Relaxed structures: In2Ga3As5

Biaxial strain was applied to In2Ga3As5 in the (001) plane. Positive strain is tensile. The atoms and the rest of the lattice relaxed, so that the only stress is the imposed one.

In2Ga3As5 (Imm2), relaxed in r2SCAN (VASP):
{"group": "Imm2", "cell": {"a": 4.125, "b": 20.628, "c": 5.859}, "sites": [["As", "2b", 0, 0.5, 0.2647], ["As", "4d", 0, 0.1, 0.2261], ["As", "4d", 0, 0.2937, 0.2657], ["Ga", "2a", 0, 0, 0.9976], ["Ga", "4d", 0, 0.2008, 0.0019], ["In", "4d", 0, 0.3971, 0.0001]]}

In2Ga3As5 (Imm2), relaxed in LDA (CP2K):
{"group": "Imm2", "cell": {"a": 4.09, "b": 20.45, "c": 5.804}, "sites": [["As", "2a", 0, 0, 0.2645], ["As", "4d", 0, 0.2062, 0.2655], ["As", "4d", 0, 0.3999, 0.2266], ["Ga", "2b", 0, 0.5, 0.9977], ["Ga", "4d", 0, 0.2992, 0.0015], ["In", "4d", 0, 0.1029, 0.0003]]}

In2Ga3As5 (Imm2), -0.8% biaxial strain in the (001) plane, relaxed in r2SCAN (VASP):
{"group": "Imm2", "cell": {"a": 4.093, "b": 20.467, "c": 5.902}, "sites": [["As", "2b", 0, 0.5, 0.2648], ["As", "4d", 0, 0.1001, 0.2261], ["As", "4d", 0, 0.2937, 0.2658], ["Ga", "2a", 0, 0, 0.9976], ["Ga", "4d", 0, 0.201, 0.0018], ["In", "4d", 0, 0.3971, 0.0001]]}

In2Ga3As5 (Imm2), -0.8% biaxial strain in the (001) plane, relaxed in PBE (VASP):
{"group": "Imm2", "cell": {"a": 4.151, "b": 20.75, "c": 5.982}, "sites": [["As", "2b", 0, 0.5, 0.2645], ["As", "4d", 0, 0.1001, 0.227], ["As", "4d", 0, 0.2939, 0.2652], ["Ga", "2a", 0, 0, 0.9978], ["Ga", "4d", 0, 0.2009, 0.0017], ["In", "4d", 0, 0.3972, 0]]}

In2Ga3As5 (Imm2), -0.8% biaxial strain in the (001) plane, relaxed in LDA (CP2K):
{"group": "Imm2", "cell": {"a": 4.057, "b": 20.287, "c": 5.849}, "sites": [["As", "2b", 0, 0.5, 0.2646], ["As", "4d", 0, 0.1001, 0.2266], ["As", "4d", 0, 0.2937, 0.2655], ["Ga", "2a", 0, 0, 0.9977], ["Ga", "4d", 0, 0.2008, 0.0014], ["In", "4d", 0, 0.3971, 0.0004]]}

In2Ga3As5 (Imm2), -1.6% biaxial strain in the (001) plane, relaxed in r2SCAN (VASP):
{"group": "Imm2", "cell": {"a": 4.06, "b": 20.302, "c": 5.945}, "sites": [["As", "2a", 0, 0, 0.2648], ["As", "4d", 0, 0.2063, 0.2658], ["As", "4d", 0, 0.4, 0.2261], ["Ga", "2b", 0, 0.5, 0.9975], ["Ga", "4d", 0, 0.299, 0.0018], ["In", "4d", 0, 0.1029, 0.0001]]}

In2Ga3As5 (Imm2), -1.6% biaxial strain in the (001) plane, relaxed in PBE (VASP):
{"group": "Imm2", "cell": {"a": 4.118, "b": 20.582, "c": 6.025}, "sites": [["As", "2b", 0, 0.5, 0.2646], ["As", "4d", 0, 0.1001, 0.2269], ["As", "4d", 0, 0.2939, 0.2652], ["Ga", "2a", 0, 0, 0.9979], ["Ga", "4d", 0, 0.2009, 0.0016], ["In", "4d", 0, 0.3972, 0.0001]]}

In2Ga3As5 (Imm2), -1.6% biaxial strain in the (001) plane, relaxed in LDA (CP2K):
{"group": "Imm2", "cell": {"a": 4.024, "b": 20.123, "c": 5.894}, "sites": [["As", "2a", 0, 0, 0.2647], ["As", "4d", 0, 0.2064, 0.2655], ["As", "4d", 0, 0.4, 0.2266], ["Ga", "2b", 0, 0.5, 0.9978], ["Ga", "4d", 0, 0.2991, 0.0013], ["In", "4d", 0, 0.103, 0.0004]]}

In2Ga3As5 (Imm2), -2.4% biaxial strain in the (001) plane, relaxed in r2SCAN (VASP):
{"group": "Imm2", "cell": {"a": 4.027, "b": 20.137, "c": 5.988}, "sites": [["As", "2b", 0, 0.5, 0.2648], ["As", "4d", 0, 0.1, 0.2261], ["As", "4d", 0, 0.2936, 0.2658], ["Ga", "2a", 0, 0, 0.9975], ["Ga", "4d", 0, 0.2009, 0.0017], ["In", "4d", 0, 0.3971, 0.0002]]}

In2Ga3As5 (Imm2), -2.4% biaxial strain in the (001) plane, relaxed in PBE (VASP):
{"group": "Imm2", "cell": {"a": 4.084, "b": 20.415, "c": 6.068}, "sites": [["As", "2a", 0, 0, 0.2647], ["As", "4d", 0, 0.2062, 0.2652], ["As", "4d", 0, 0.4, 0.2269], ["Ga", "2b", 0, 0.5, 0.9979], ["Ga", "4d", 0, 0.2991, 0.0015], ["In", "4d", 0, 0.1028, 0.0002]]}

In2Ga3As5 (Imm2), -2.4% biaxial strain in the (001) plane, relaxed in LDA (CP2K):
{"group": "Imm2", "cell": {"a": 3.992, "b": 19.959, "c": 5.939}, "sites": [["As", "2b", 0, 0.5, 0.7353], ["As", "4d", 0, 0.1, 0.7734], ["As", "4d", 0, 0.2936, 0.7345], ["Ga", "2a", 0, 0, 0.0022], ["Ga", "4d", 0, 0.2009, 0.9988], ["In", "4d", 0, 0.397, 0.9995]]}

In2Ga3As5 (Imm2), -2.4% biaxial strain in the (001) plane, other dimensions held, relaxed in r2SCAN (VASP):
{"group": "Imm2", "cell": {"a": 4.027, "b": 20.137, "c": 5.86}, "sites": [["As", "2b", 0, 0.5, 0.2647], ["As", "4d", 0, 0.1, 0.2258], ["As", "4d", 0, 0.2934, 0.2662], ["Ga", "2a", 0, 0, 0.9974], ["Ga", "4d", 0, 0.2008, 0.0014], ["In", "4d", 0, 0.3969, 0.0006]]}

In2Ga3As5 (Imm2), -2.4% biaxial strain in the (001) plane, other dimensions held, relaxed in PBE (VASP):
{"group": "Imm2", "cell": {"a": 4.084, "b": 20.415, "c": 5.938}, "sites": [["As", "2a", 0, 0, 0.2644], ["As", "4d", 0, 0.2064, 0.2657], ["As", "4d", 0, 0.4, 0.2266], ["Ga", "2b", 0, 0.5, 0.9975], ["Ga", "4d", 0, 0.2992, 0.0014], ["In", "4d", 0, 0.103, 0.0005]]}

In2Ga3As5 (Imm2), -2.4% biaxial strain in the (001) plane, other dimensions held, relaxed in LDA (CP2K):
{"group": "Imm2", "cell": {"a": 3.992, "b": 19.959, "c": 5.804}, "sites": [["As", "2a", 0, 0, 0.7356], ["As", "4d", 0, 0.2067, 0.734], ["As", "4d", 0, 0.4, 0.7737], ["Ga", "2b", 0, 0.5, 0.0026], ["Ga", "4d", 0, 0.2993, 0.999], ["In", "4d", 0, 0.1032, 0.9992]]}
